Relaxed structures: MoS2

One point defect at a time was put into MoS2: Mo vacancy; S vacancy; Li interstitial. The perfect cell has 24 atoms. Its lattice was held, and the atoms relaxed.

A neutral Li interstitial in MoS2 (P63/mmc), 24-atom cell, relaxed in rev-vdW-DF2 (VASP):
{"group": "P-3m1", "cell": {"a": 6.336, "c": 12.336}, "sites": [["Li", "1a", 0, 0, 0], ["Mo", "2c", 0, 0, 0.2568], ["Mo", "6i", 0.0036, 0.5018, 0.7434], ["S", "2d", "1/3", "2/3", 0.6149], ["S", "2d", "1/3", "2/3", 0.8727], ["S", "6i", 0.1667, 0.3334, 0.3837], ["S", "6i", 0.1686, 0.3372, 0.1296]]}
